Relaxed structures: InSb

In InSb, a fraction x of the In atoms was replaced by Ga. Every composition used one cell of 8 atoms with 4 of these sites, and the atoms and the lattice relaxed.

InSb (F-43m), relaxed in rev-vdW-DF2 (CP2K):
{"group": "F-43m", "cell": {"a": 6.641}, "sites": [["In", "4d", 0.25, 0.25, 0.75], ["Sb", "4a", 0, 0, 0]]}

In3GaSb4 (P-43m), relaxed in revTPSS (VASP):
{"group": "P-43m", "cell": {"a": 6.446}, "sites": [["Ga", "1a", 0, 0, 0], ["In", "3c", 0, 0.5, 0.5], ["Sb", "4e", 0.2407, 0.2407, 0.2407]]}

In3GaSb4 (P-43m), relaxed in rev-vdW-DF2 (CP2K):
{"group": "P-43m", "cell": {"a": 6.54}, "sites": [["Ga", "1a", 0, 0, 0], ["In", "3c", 0, 0.5, 0.5], ["Sb", "4e", 0.2414, 0.2414, 0.2414]]}

InGaSb2 (P-4m2), relaxed in revTPSS (VASP):
{"group": "P-4m2", "cell": {"a": 4.474, "c": 6.377}, "sites": [["Ga", "1b", 0.5, 0.5, 0], ["In", "1d", 0, 0, 0.5], ["Sb", "2g", 0, 0.5, 0.2322]]}

InGa3Sb4 (P-43m), relaxed in revTPSS (VASP):
{"group": "P-43m", "cell": {"a": 6.24}, "sites": [["Ga", "3d", 0, 0, 0.5], ["In", "1b", 0.5, 0.5, 0.5], ["Sb", "4e", 0.2415, 0.2415, 0.7585]]}

InGa3Sb4 (P-43m), relaxed in rev-vdW-DF2 (CP2K):
{"group": "P-43m", "cell": {"a": 6.334}, "sites": [["Ga", "3d", 0, 0, 0.5], ["In", "1b", 0.5, 0.5, 0.5], ["Sb", "4e", 0.242, 0.242, 0.758]]}

GaSb (F-43m), relaxed in revTPSS (VASP):
{"group": "F-43m", "cell": {"a": 6.124}, "sites": [["Ga", "4d", 0.25, 0.25, 0.75], ["Sb", "4a", 0, 0, 0]]}
